Relaxed structures: Ge3Si3N8

The amount of C in Ge3Si3N8 was varied, by putting it in place of one N atom (next to 3 Si) in cells of 28 and 14 atoms. In each cell the atoms and the lattice relaxed.

C substituting for N (next to 3 Si) in Ge3Si3N8 (P-6), 6.25% C, spin-polarized, relaxed in PBE:
{"group": "P-6", "cell": {"a": 7.956, "c": 6.026}, "sites": [["C", "1b", 0, 0, 0.5], ["Ge", "6l", 0.5053, 0.4389, 0.249], ["N", "1a", 0, 0, 0], ["N", "2i", "2/3", "1/3", 0.2509], ["N", "3j", 0.013, 0.6495, 0], ["N", "3k", 0.0242, 0.6437, 0.5], ["N", "6l", 0.0329, 0.3256, 0.2475], ["Si", "3j", 0.0977, 0.2542, 0], ["Si", "3k", 0.1034, 0.264, 0.5]]}

C substituting for N (next to 3 Si) in Ge3Si3N8 (P-6), 12.5% C, spin-polarized, relaxed in PBE:
{"group": "P-6", "cell": {"a": 8.038, "c": 2.992}, "sites": [["C", "1b", 0, 0, 0.5], ["Ge", "3j", 0.5065, 0.4385, 0], ["N", "1e", "2/3", "1/3", 0], ["N", "3j", 0.0374, 0.3324, 0], ["N", "3k", 0.0163, 0.6451, 0.5], ["Si", "3k", 0.1046, 0.2646, 0.5]]}
